Relaxed structures: PbCdSe2

In PbCdSe2, every Cd atom was replaced by Mg, Zn or Hg. Each began in the structure of PbCdSe2, and the atoms and the lattice relaxed within its symmetry.

PbCdSe2 (P4/mmm), unstable to distortion according to a learned potential, relaxed in r2SCAN (VASP):
{"group": "P4/mmm", "cell": {"a": 4.207, "c": 5.949}, "sites": [["Cd", "1a", 0, 0, 0], ["Pb", "1d", 0.5, 0.5, 0.5], ["Se", "1b", 0, 0, 0.5], ["Se", "1c", 0.5, 0.5, 0]]}

PbCdSe2 (P4/mmm), unstable to distortion according to a learned potential, relaxed in MS-B86bl (VASP):
{"group": "P4/mmm", "cell": {"a": 4.219, "c": 5.965}, "sites": [["Cd", "1a", 0, 0, 0], ["Pb", "1d", 0.5, 0.5, 0.5], ["Se", "1b", 0, 0, 0.5], ["Se", "1c", 0.5, 0.5, 0]]}

PbMgSe2 (P4/mmm), unstable to distortion according to a learned potential, relaxed in MS-B86bl (VASP):
{"group": "P4/mmm", "cell": {"a": 4.183, "c": 5.912}, "sites": [["Mg", "1a", 0, 0, 0], ["Pb", "1d", 0.5, 0.5, 0.5], ["Se", "1b", 0, 0, 0.5], ["Se", "1c", 0.5, 0.5, 0]]}

PbZnSe2 (P4/mmm), unstable to distortion according to a learned potential, relaxed in MS-B86bl (VASP):
{"group": "P4/mmm", "cell": {"a": 4.131, "c": 5.805}, "sites": [["Pb", "1d", 0.5, 0.5, 0.5], ["Se", "1b", 0, 0, 0.5], ["Se", "1c", 0.5, 0.5, 0], ["Zn", "1a", 0, 0, 0]]}

PbHgSe2 (P4/mmm), unstable to distortion according to a learned potential, relaxed in r2SCAN (VASP):
{"group": "P4/mmm", "cell": {"a": 4.226, "c": 5.948}, "sites": [["Hg", "1a", 0, 0, 0], ["Pb", "1d", 0.5, 0.5, 0.5], ["Se", "1b", 0, 0, 0.5], ["Se", "1c", 0.5, 0.5, 0]]}

PbHgSe2 (P4/mmm), unstable to distortion according to a learned potential, relaxed in MS-B86bl (VASP):
{"group": "P4/mmm", "cell": {"a": 4.232, "c": 5.951}, "sites": [["Hg", "1a", 0, 0, 0], ["Pb", "1d", 0.5, 0.5, 0.5], ["Se", "1b", 0, 0, 0.5], ["Se", "1c", 0.5, 0.5, 0]]}

PbZnSe2 (P4/mmm), held on the lattice of PbCdSe2, relaxed in r2SCAN (VASP):
{"group": "P4/mmm", "cell": {"a": 4.208, "c": 5.949}, "sites": [["Pb", "1d", 0.5, 0.5, 0.5], ["Se", "1b", 0, 0, 0.5], ["Se", "1c", 0.5, 0.5, 0], ["Zn", "1a", 0, 0, 0]]}

PbZnSe2 (P4/mmm), held on the lattice of PbCdSe2, relaxed in PBEsol (Quantum ESPRESSO):
{"group": "P4/mmm", "cell": {"a": 4.158, "c": 5.869}, "sites": [["Pb", "1d", 0.5, 0.5, 0.5], ["Se", "1b", 0, 0, 0.5], ["Se", "1c", 0.5, 0.5, 0], ["Zn", "1a", 0, 0, 0]]}

PbZnSe2 (P4/mmm), held on the lattice of PbCdSe2, relaxed in MS-B86bl (VASP):
{"group": "P4/mmm", "cell": {"a": 4.219, "c": 5.965}, "sites": [["Pb", "1d", 0.5, 0.5, 0.5], ["Se", "1b", 0, 0, 0.5], ["Se", "1c", 0.5, 0.5, 0], ["Zn", "1a", 0, 0, 0]]}
